Relaxed structures: TiNiSi4

In TiNiSi4, every Ti atom was replaced by Zr, Hf or Ta. Each began in the structure of TiNiSi4, and the atoms and the lattice relaxed within its symmetry.

TiNiSi4 (R-3m), relaxed in MS0 (VASP):
{"group": "R-3m", "cell": {"a": 3.643, "c": 22.88}, "sites": [["Ni", "3b", 0, 0, 0.5], ["Si", "6c", 0, 0, 0.1199], ["Si", "6c", 0, 0, 0.4004], ["Ti", "3a", 0, 0, 0]]}

ZrNiSi4 (R-3m), relaxed in MS0 (VASP):
{"group": "R-3m", "cell": {"a": 3.674, "c": 23.985}, "sites": [["Ni", "3b", 0, 0, 0.5], ["Si", "6c", 0, 0, 0.1213], ["Si", "6c", 0, 0, 0.4055], ["Zr", "3a", 0, 0, 0]]}

ZrNiSi4 (R-3m), relaxed in r2SCAN+rVV10 (our DFT code):
{"group": "R-3m", "cell": {"a": 3.686, "c": 23.752}, "sites": [["Ni", "3b", 0, 0, 0.5], ["Si", "6c", 0, 0, 0.1228], ["Si", "6c", 0, 0, 0.405], ["Zr", "3a", 0, 0, 0]]}

HfNiSi4 (R-3m), relaxed in r2SCAN (our DFT code):
{"group": "R-3m", "cell": {"a": 3.687, "c": 23.517}, "sites": [["Hf", "3a", 0, 0, 0], ["Ni", "3b", 0, 0, 0.5], ["Si", "6c", 0, 0, 0.1222], ["Si", "6c", 0, 0, 0.4039]]}

HfNiSi4 (R-3m), relaxed in MS0 (VASP):
{"group": "R-3m", "cell": {"a": 3.662, "c": 23.7}, "sites": [["Hf", "3a", 0, 0, 0], ["Ni", "3b", 0, 0, 0.5], ["Si", "6c", 0, 0, 0.1207], ["Si", "6c", 0, 0, 0.4042]]}

HfNiSi4 (R-3m), relaxed in r2SCAN+rVV10 (our DFT code):
{"group": "R-3m", "cell": {"a": 3.678, "c": 23.479}, "sites": [["Hf", "3a", 0, 0, 0], ["Ni", "3b", 0, 0, 0.5], ["Si", "6c", 0, 0, 0.1223], ["Si", "6c", 0, 0, 0.4038]]}

TaNiSi4 (R-3m), relaxed in MS0 (VASP):
{"group": "R-3m", "cell": {"a": 3.657, "c": 22.747}, "sites": [["Ni", "3b", 0, 0, 0.5], ["Si", "6c", 0, 0, 0.1215], ["Si", "6c", 0, 0, 0.3998], ["Ta", "3a", 0, 0, 0]]}

HfNiSi4 (R-3m), held on the lattice of TiNiSi4, relaxed in r2SCAN (our DFT code):
{"group": "R-3m", "cell": {"a": 3.658, "c": 22.697}, "sites": [["Hf", "3a", 0, 0, 0], ["Ni", "3b", 0, 0, 0.5], ["Si", "6c", 0, 0, 0.1236], ["Si", "6c", 0, 0, 0.4029]]}

HfNiSi4 (R-3m), held on the lattice of TiNiSi4, relaxed in PBEsol (our DFT code):
{"group": "R-3m", "cell": {"a": 3.641, "c": 22.637}, "sites": [["Hf", "3a", 0, 0, 0], ["Ni", "3b", 0, 0, 0.5], ["Si", "6c", 0, 0, 0.1236], ["Si", "6c", 0, 0, 0.4024]]}

HfNiSi4 (R-3m), held on the lattice of TiNiSi4, relaxed in MS0 (VASP):
{"group": "R-3m", "cell": {"a": 3.643, "c": 22.886}, "sites": [["Hf", "3a", 0, 0, 0], ["Ni", "3b", 0, 0, 0.5], ["Si", "6c", 0, 0, 0.1219], ["Si", "6c", 0, 0, 0.4033]]}

HfNiSi4 (R-3m), held on the lattice of TiNiSi4, relaxed in r2SCAN+rVV10 (our DFT code):
{"group": "R-3m", "cell": {"a": 3.651, "c": 22.66}, "sites": [["Hf", "3a", 0, 0, 0], ["Ni", "3b", 0, 0, 0.5], ["Si", "6c", 0, 0, 0.1236], ["Si", "6c", 0, 0, 0.4028]]}
